Relaxed structures: Co2PtNi2

Films of Co2PtNi2 with (110) faces were cut to different thicknesses. Each has the bulk's composition, and bare surfaces. Indices refer to the conventional cell of the ordered crystal (I4/mmm). The in-plane lattice was held at the bulk's, and all atoms relaxed.

Co2PtNi2 (I4/mmm), spin-polarized, relaxed in PBEsol:
{"group": "I4/mmm", "cell": {"a": 2.578, "c": 17.293}, "sites": [["Co", "4e", 0, 0, 0.2963], ["Ni", "4e", 0, 0, 0.1091], ["Pt", "2b", 0, 0, 0.5]]}

The (110) surface of Co2PtNi2 (I4/mmm), 3.6 Å film, spin-polarized, relaxed in r2SCAN:
10
Lattice="3.6764 0 0 -1.8382 8.674 0 0 0 14.823" pbc="T T F"
Pt 0 0 6.432
Ni 1.838 1.808 6.614
Co 0 3.494 6.6
Co 1.838 5.18 6.6
Ni 0 6.866 6.614
Ni 0 1.808 8.209
Co 1.838 3.494 8.223
Co 0 5.18 8.223
Ni 1.838 6.866 8.209
Pt 1.838 0 8.391

The (110) surface of Co2PtNi2 (I4/mmm), 3.6 Å film, spin-polarized, relaxed in PBEsol:
10
Lattice="3.6453 0 0 -1.8227 8.6465 0 0 0 14.823" pbc="T T F"
Pt 0 0 6.431
Ni 1.823 1.795 6.602
Co 0 3.484 6.646
Co 1.823 5.163 6.646
Ni 0 6.852 6.602
Ni 0 1.795 8.221
Co 1.823 3.484 8.177
Co 0 5.163 8.177
Ni 1.823 6.852 8.221
Pt 1.823 0 8.392

The (110) surface of Co2PtNi2 (I4/mmm), 5.5 Å film, spin-polarized, relaxed in r2SCAN:
15
Lattice="3.6764 0 0 -1.8382 8.674 0 0 0 16.646" pbc="T T F"
Pt 0 0 6.38
Ni 1.838 1.856 6.6
Co 0 3.493 6.612
Co 1.838 5.181 6.612
Ni 0 6.817 6.6
Pt 1.838 0 8.323
Ni 0 1.821 8.323
Co 1.838 3.516 8.323
Co 0 5.158 8.323
Ni 1.838 6.853 8.323
Ni 1.838 1.856 10.046
Co 0 3.493 10.034
Co 1.838 5.181 10.034
Ni 0 6.817 10.046
Pt 0 0 10.266

The (110) surface of Co2PtNi2 (I4/mmm), 5.5 Å film, spin-polarized, relaxed in PBEsol:
15
Lattice="3.6453 0 0 -1.8227 8.6465 0 0 0 16.646" pbc="T T F"
Pt 0 0 6.418
Ni 1.823 1.877 6.592
Co 0 3.525 6.643
Co 1.823 5.121 6.643
Ni 0 6.77 6.592
Pt 1.823 0 8.323
Ni 0 1.842 8.323
Co 1.823 3.503 8.323
Co 0 5.143 8.323
Ni 1.823 6.804 8.323
Co 0 3.525 10.003
Co 1.823 5.121 10.003
Ni 1.823 1.877 10.054
Ni 0 6.77 10.054
Pt 0 0 10.228

The (110) surface of Co2PtNi2 (I4/mmm), 7.3 Å film, spin-polarized, relaxed in r2SCAN:
20
Lattice="3.6764 0 0 -1.8382 8.674 0 0 0 18.469" pbc="T T F"
Pt 0 0 6.358
Ni 1.838 1.893 6.609
Co 0 3.527 6.635
Co 1.838 5.147 6.635
Ni 0 6.781 6.609
Pt 1.838 0 8.262
Ni 0 1.845 8.303
Ni 1.838 6.829 8.303
Co 1.838 3.506 8.359
Co 0 5.168 8.359
Co 0 3.506 10.11
Co 1.838 5.168 10.11
Pt 0 0 10.207
Ni 1.838 1.845 10.166
Ni 0 6.829 10.166
Co 1.838 3.527 11.834
Co 0 5.147 11.834
Ni 0 1.893 11.86
Ni 1.838 6.781 11.86
Pt 1.838 0 12.111

The (110) surface of Co2PtNi2 (I4/mmm), 7.3 Å film, spin-polarized, relaxed in PBEsol:
20
Lattice="3.6453 0 0 -1.8227 8.6465 0 0 0 18.469" pbc="T T F"
Pt 0 0 6.38
Ni 1.823 1.902 6.602
Ni 0 6.744 6.602
Co 0 3.544 6.697
Co 1.823 5.102 6.697
Pt 1.823 0 8.272
Ni 0 1.837 8.31
Ni 1.823 6.81 8.31
Co 1.823 3.487 8.362
Co 0 5.159 8.362
Co 0 3.487 10.107
Co 1.823 5.159 10.107
Pt 0 0 10.197
Ni 1.823 1.837 10.159
Ni 0 6.81 10.159
Co 1.823 3.544 11.772
Co 0 5.102 11.772
Ni 0 1.902 11.867
Ni 1.823 6.744 11.867
Pt 1.823 0 12.089
